Computed properties of CaPbZr2S6 (Pmm2)

The starting structure is that of PbTiO3 (P4mm), with Ti replaced by Zr and half of the Pb replaced by Ca and O replaced by S in one ordered arrangement.

The geometry is from PBEsol (VASP, 450 eV cutoff) under symmetry constraints. Single-point runs followed with the hybrid HSE06@PBE (GPAW). Values from the machine-learned potential PET-MAD-S 1.6 and r2SCAN (our DFT code) follow a separate relaxation.

Computing times, on virtual CPUs of a shared Intel Xeon (Granite Rapids) server
Method | k-points | One run
PBEsol (VASP) | 5×3×5 | not given
r2SCAN (our DFT code) | 5×3×5 | 48 s on 1 CPU
HSE06@PBE (GPAW) | 3×2×3 | not given
PET-MAD-S 1.6 | n/a | under 1 s on 1 CPU
One run is the wall time to compute the 10-atom cell from scratch, at fixed geometry with those k-points, plus any analysis of its bands, orbitals and charges, which differs between methods.

A machine-learned potential finds that this structure, once disturbed, distorts and gains at least 59 meV per atom. The HSE06@PBE k-mesh misses a band edge, which was reached by a step of 0.32 eV along the PBEsol bands. Spin-orbit coupling is left out of the properties listed below, though the crystal holds Pb. The formation energy's elemental references include the S8 molecule.

The crystal is orthorhombic, Pmm2 (No. 25), with a = 4.889 Å, b = 9.807 Å, c = 5.207 Å. Its sites are S 1c (1/2, 0, 0.527), 2g (0, 0.255, 0.539), 2h (1/2, 0.235, 0.982), 1d (1/2, 1/2, 0.547); Ca 1a (0, 0, 0.808); Zr 2h (1/2, 0.248, 0.430); Pb 1b (0, 1/2, 0.836). Ca has 4 S at 2.85 to 2.87 Å; Zr has 6 S at 2.33 to 2.88 Å; Pb has 4 S at 2.86 to 2.87 Å.

Property | PBEsol | HSE06@PBE | PET-MAD-S 1.6 | r2SCAN
Band gap (eV) | 0.65 | 1.84 | n/a | 1.54
Formation energy (eV/atom) | −1.319 | n/a | −1.574 | −1.557
Volume per atom (Å³) | 24.96 | n/a | 25.99 | 26.74

In PBEsol the gap is indirect; the valence edge is mainly S p; the conduction edge is mainly Zr d.

At 0 K, PET-MAD-S 1.6 finds it unstable against strain.